Relaxed structures: Ta4Cr2C3

In Ta4Cr2C3, every Cr atom was replaced by Nb or Mo. Each began in the structure of Ta4Cr2C3, and the atoms and the lattice relaxed within its symmetry.

Ta4Cr2C3 (P3m1), relaxed in PBEsol (our DFT code):
{"group": "P3m1", "cell": {"a": 3.027, "c": 13.943}, "sites": [["C", "1a", 0, 0, 0.0172], ["C", "1a", 0, 0, 0.3387], ["C", "1a", 0, 0, 0.659], ["Cr", "1b", "1/3", "2/3", 0.0862], ["Cr", "1b", "1/3", "2/3", 0.4073], ["Ta", "1b", "1/3", "2/3", 0.7494], ["Ta", "1c", "2/3", "1/3", 0.2475], ["Ta", "1c", "2/3", "1/3", 0.5687], ["Ta", "1c", "2/3", "1/3", 0.926]]}

Ta4Cr2C3 (P3m1), relaxed in r2SCAN+rVV10 (our DFT code):
{"group": "P3m1", "cell": {"a": 3.036, "c": 13.971}, "sites": [["C", "1a", 0, 0, 0.0171], ["C", "1a", 0, 0, 0.3385], ["C", "1a", 0, 0, 0.659], ["Cr", "1b", "1/3", "2/3", 0.0865], ["Cr", "1b", "1/3", "2/3", 0.4077], ["Ta", "1b", "1/3", "2/3", 0.7498], ["Ta", "1c", "2/3", "1/3", 0.2472], ["Ta", "1c", "2/3", "1/3", 0.5686], ["Ta", "1c", "2/3", "1/3", 0.9256]]}

Ta4Cr2C3 (P3m1), relaxed in HSE06 (our DFT code):
{"group": "P3m1", "cell": {"a": 3.035, "c": 13.922}, "sites": [["C", "1a", 0, 0, 0.0186], ["C", "1a", 0, 0, 0.3391], ["C", "1a", 0, 0, 0.6583], ["Cr", "1b", "1/3", "2/3", 0.086], ["Cr", "1b", "1/3", "2/3", 0.4063], ["Ta", "1b", "1/3", "2/3", 0.749], ["Ta", "1c", "2/3", "1/3", 0.2476], ["Ta", "1c", "2/3", "1/3", 0.5682], ["Ta", "1c", "2/3", "1/3", 0.9269]]}

Ta4Cr2C3 (P3m1), relaxed in HISS+SOC (our DFT code):
{"group": "P3m1", "cell": {"a": 3.026, "c": 13.837}, "sites": [["C", "1a", 0, 0, 0.0192], ["C", "1a", 0, 0, 0.3391], ["C", "1a", 0, 0, 0.6579], ["Cr", "1b", "1/3", "2/3", 0.0866], ["Cr", "1b", "1/3", "2/3", 0.4062], ["Ta", "1b", "1/3", "2/3", 0.749], ["Ta", "1c", "2/3", "1/3", 0.2474], ["Ta", "1c", "2/3", "1/3", 0.5675], ["Ta", "1c", "2/3", "1/3", 0.927]]}

Ta4Cr2C3 (P3m1), relaxed in LDA (SIESTA):
{"group": "P3m1", "cell": {"a": 3.005, "c": 13.824}, "sites": [["C", "1a", 0, 0, 0.0174], ["C", "1a", 0, 0, 0.3387], ["C", "1a", 0, 0, 0.6589], ["Cr", "1b", "1/3", "2/3", 0.0869], ["Cr", "1b", "1/3", "2/3", 0.408], ["Ta", "1b", "1/3", "2/3", 0.7496], ["Ta", "1c", "2/3", "1/3", 0.2469], ["Ta", "1c", "2/3", "1/3", 0.5681], ["Ta", "1c", "2/3", "1/3", 0.9256]]}

Ta4Nb2C3 (P3m1), relaxed in r2SCAN (our DFT code):
{"group": "P3m1", "cell": {"a": 3.118, "c": 14.869}, "sites": [["C", "1a", 0, 0, 0.3326], ["C", "1a", 0, 0, 0.6673], ["C", "1a", 0, 0, 0.9987], ["Nb", "1b", "1/3", "2/3", 0.0838], ["Nb", "1b", "1/3", "2/3", 0.4178], ["Ta", "1b", "1/3", "2/3", 0.7514], ["Ta", "1c", "2/3", "1/3", 0.2495], ["Ta", "1c", "2/3", "1/3", 0.5833], ["Ta", "1c", "2/3", "1/3", 0.9156]]}

Ta4Nb2C3 (P3m1), relaxed in PBEsol (our DFT code):
{"group": "P3m1", "cell": {"a": 3.099, "c": 14.801}, "sites": [["C", "1a", 0, 0, 0.3328], ["C", "1a", 0, 0, 0.6672], ["C", "1a", 0, 0, 0.9991], ["Nb", "1b", "1/3", "2/3", 0.0836], ["Nb", "1b", "1/3", "2/3", 0.4174], ["Ta", "1b", "1/3", "2/3", 0.7512], ["Ta", "1c", "2/3", "1/3", 0.2495], ["Ta", "1c", "2/3", "1/3", 0.5832], ["Ta", "1c", "2/3", "1/3", 0.9159]]}

Ta4Nb2C3 (P3m1), relaxed in r2SCAN+rVV10 (our DFT code):
{"group": "P3m1", "cell": {"a": 3.111, "c": 14.838}, "sites": [["C", "1a", 0, 0, 0.3326], ["C", "1a", 0, 0, 0.6673], ["C", "1a", 0, 0, 0.9987], ["Nb", "1b", "1/3", "2/3", 0.0839], ["Nb", "1b", "1/3", "2/3", 0.4179], ["Ta", "1b", "1/3", "2/3", 0.7516], ["Ta", "1c", "2/3", "1/3", 0.2493], ["Ta", "1c", "2/3", "1/3", 0.5832], ["Ta", "1c", "2/3", "1/3", 0.9154]]}

Ta4Nb2C3 (P3m1), relaxed in HSE06 (our DFT code):
{"group": "P3m1", "cell": {"a": 3.108, "c": 14.838}, "sites": [["C", "1a", 0, 0, 0.3329], ["C", "1a", 0, 0, 0.667], ["C", "1a", 0, 0, 0.9994], ["Nb", "1b", "1/3", "2/3", 0.0835], ["Nb", "1b", "1/3", "2/3", 0.4171], ["Ta", "1b", "1/3", "2/3", 0.751], ["Ta", "1c", "2/3", "1/3", 0.2497], ["Ta", "1c", "2/3", "1/3", 0.5832], ["Ta", "1c", "2/3", "1/3", 0.9162]]}

Ta4Nb2C3 (P3m1), relaxed in HISS+SOC (our DFT code):
{"group": "P3m1", "cell": {"a": 3.096, "c": 14.823}, "sites": [["C", "1a", 0, 0, 0.3329], ["C", "1a", 0, 0, 0.6671], ["C", "1a", 0, 0, 0.9992], ["Nb", "1b", "1/3", "2/3", 0.0834], ["Nb", "1b", "1/3", "2/3", 0.4171], ["Ta", "1b", "1/3", "2/3", 0.7509], ["Ta", "1c", "2/3", "1/3", 0.2498], ["Ta", "1c", "2/3", "1/3", 0.5834], ["Ta", "1c", "2/3", "1/3", 0.9161]]}

Ta4Mo2C3 (P3m1), relaxed in PBEsol (our DFT code):
{"group": "P3m1", "cell": {"a": 3.082, "c": 14.384}, "sites": [["C", "1a", 0, 0, 0.0058], ["C", "1a", 0, 0, 0.3345], ["C", "1a", 0, 0, 0.664], ["Mo", "1b", "1/3", "2/3", 0.0853], ["Mo", "1b", "1/3", "2/3", 0.4135], ["Ta", "1b", "1/3", "2/3", 0.7504], ["Ta", "1c", "2/3", "1/3", 0.2487], ["Ta", "1c", "2/3", "1/3", 0.5776], ["Ta", "1c", "2/3", "1/3", 0.9202]]}

Ta4Mo2C3 (P3m1), relaxed in r2SCAN+rVV10 (our DFT code):
{"group": "P3m1", "cell": {"a": 3.091, "c": 14.418}, "sites": [["C", "1a", 0, 0, 0.0054], ["C", "1a", 0, 0, 0.3341], ["C", "1a", 0, 0, 0.664], ["Mo", "1b", "1/3", "2/3", 0.0859], ["Mo", "1b", "1/3", "2/3", 0.4141], ["Ta", "1b", "1/3", "2/3", 0.7509], ["Ta", "1c", "2/3", "1/3", 0.2483], ["Ta", "1c", "2/3", "1/3", 0.5775], ["Ta", "1c", "2/3", "1/3", 0.9197]]}

Ta4Mo2C3 (P3m1), relaxed in HSE06 (our DFT code):
{"group": "P3m1", "cell": {"a": 3.089, "c": 14.4}, "sites": [["C", "1a", 0, 0, 0.0064], ["C", "1a", 0, 0, 0.3344], ["C", "1a", 0, 0, 0.6636], ["Mo", "1b", "1/3", "2/3", 0.0851], ["Mo", "1b", "1/3", "2/3", 0.4129], ["Ta", "1b", "1/3", "2/3", 0.7503], ["Ta", "1c", "2/3", "1/3", 0.2489], ["Ta", "1c", "2/3", "1/3", 0.5774], ["Ta", "1c", "2/3", "1/3", 0.9209]]}

Ta4Mo2C3 (P3m1), relaxed in HISS+SOC (our DFT code):
{"group": "P3m1", "cell": {"a": 3.078, "c": 14.363}, "sites": [["C", "1a", 0, 0, 0.0063], ["C", "1a", 0, 0, 0.3342], ["C", "1a", 0, 0, 0.6636], ["Mo", "1b", "1/3", "2/3", 0.0851], ["Mo", "1b", "1/3", "2/3", 0.4128], ["Ta", "1b", "1/3", "2/3", 0.7503], ["Ta", "1c", "2/3", "1/3", 0.2491], ["Ta", "1c", "2/3", "1/3", 0.5776], ["Ta", "1c", "2/3", "1/3", 0.921]]}

Ta4Mo2C3 (P3m1), relaxed in LDA (SIESTA):
{"group": "P3m1", "cell": {"a": 3.061, "c": 14.284}, "sites": [["C", "1a", 0, 0, 0.0052], ["C", "1a", 0, 0, 0.3341], ["C", "1a", 0, 0, 0.6642], ["Mo", "1b", "1/3", "2/3", 0.0859], ["Mo", "1b", "1/3", "2/3", 0.4143], ["Ta", "1b", "1/3", "2/3", 0.7509], ["Ta", "1c", "2/3", "1/3", 0.2483], ["Ta", "1c", "2/3", "1/3", 0.5776], ["Ta", "1c", "2/3", "1/3", 0.9196]]}

Ta4Mo2C3 (P3m1), held on the lattice of Ta4Cr2C3, relaxed in r2SCAN (our DFT code):
{"group": "P3m1", "cell": {"a": 3.043, "c": 14.003}, "sites": [["C", "1a", 0, 0, 0.0054], ["C", "1a", 0, 0, 0.3342], ["C", "1a", 0, 0, 0.664], ["Mo", "1b", "1/3", "2/3", 0.087], ["Mo", "1b", "1/3", "2/3", 0.4153], ["Ta", "1b", "1/3", "2/3", 0.7518], ["Ta", "1c", "2/3", "1/3", 0.2472], ["Ta", "1c", "2/3", "1/3", 0.5763], ["Ta", "1c", "2/3", "1/3", 0.9187]]}

Ta4Mo2C3 (P3m1), held on the lattice of Ta4Cr2C3, relaxed in PBEsol (our DFT code):
{"group": "P3m1", "cell": {"a": 3.027, "c": 13.943}, "sites": [["C", "1a", 0, 0, 0.0057], ["C", "1a", 0, 0, 0.3345], ["C", "1a", 0, 0, 0.664], ["Mo", "1b", "1/3", "2/3", 0.0867], ["Mo", "1b", "1/3", "2/3", 0.4151], ["Ta", "1b", "1/3", "2/3", 0.7517], ["Ta", "1c", "2/3", "1/3", 0.2472], ["Ta", "1c", "2/3", "1/3", 0.5763], ["Ta", "1c", "2/3", "1/3", 0.9188]]}

Ta4Mo2C3 (P3m1), held on the lattice of Ta4Cr2C3, relaxed in r2SCAN+rVV10 (our DFT code):
{"group": "P3m1", "cell": {"a": 3.036, "c": 13.97}, "sites": [["C", "1a", 0, 0, 0.0054], ["C", "1a", 0, 0, 0.3342], ["C", "1a", 0, 0, 0.664], ["Mo", "1b", "1/3", "2/3", 0.0872], ["Mo", "1b", "1/3", "2/3", 0.4155], ["Ta", "1b", "1/3", "2/3", 0.7519], ["Ta", "1c", "2/3", "1/3", 0.2471], ["Ta", "1c", "2/3", "1/3", 0.5762], ["Ta", "1c", "2/3", "1/3", 0.9185]]}

Ta4Mo2C3 (P3m1), held on the lattice of Ta4Cr2C3, relaxed in HSE06 (our DFT code):
{"group": "P3m1", "cell": {"a": 3.034, "c": 13.924}, "sites": [["C", "1a", 0, 0, 0.0063], ["C", "1a", 0, 0, 0.3346], ["C", "1a", 0, 0, 0.6636], ["Mo", "1b", "1/3", "2/3", 0.0864], ["Mo", "1b", "1/3", "2/3", 0.4144], ["Ta", "1b", "1/3", "2/3", 0.7514], ["Ta", "1c", "2/3", "1/3", 0.2476], ["Ta", "1c", "2/3", "1/3", 0.5763], ["Ta", "1c", "2/3", "1/3", 0.9194]]}

Ta4Mo2C3 (P3m1), held on the lattice of Ta4Cr2C3, relaxed in HISS+SOC (our DFT code):
{"group": "P3m1", "cell": {"a": 3.026, "c": 13.839}, "sites": [["C", "1a", 0, 0, 0.0063], ["C", "1a", 0, 0, 0.3345], ["C", "1a", 0, 0, 0.6636], ["Mo", "1b", "1/3", "2/3", 0.0864], ["Mo", "1b", "1/3", "2/3", 0.4143], ["Ta", "1b", "1/3", "2/3", 0.7514], ["Ta", "1c", "2/3", "1/3", 0.2478], ["Ta", "1c", "2/3", "1/3", 0.5763], ["Ta", "1c", "2/3", "1/3", 0.9195]]}

Ta4Mo2C3 (P3m1), held on the lattice of Ta4Cr2C3, relaxed in LDA (SIESTA):
{"group": "P3m1", "cell": {"a": 3.005, "c": 13.825}, "sites": [["C", "1a", 0, 0, 0.0051], ["C", "1a", 0, 0, 0.3342], ["C", "1a", 0, 0, 0.6642], ["Mo", "1b", "1/3", "2/3", 0.0873], ["Mo", "1b", "1/3", "2/3", 0.4159], ["Ta", "1b", "1/3", "2/3", 0.752], ["Ta", "1c", "2/3", "1/3", 0.2469], ["Ta", "1c", "2/3", "1/3", 0.5763], ["Ta", "1c", "2/3", "1/3", 0.9181]]}
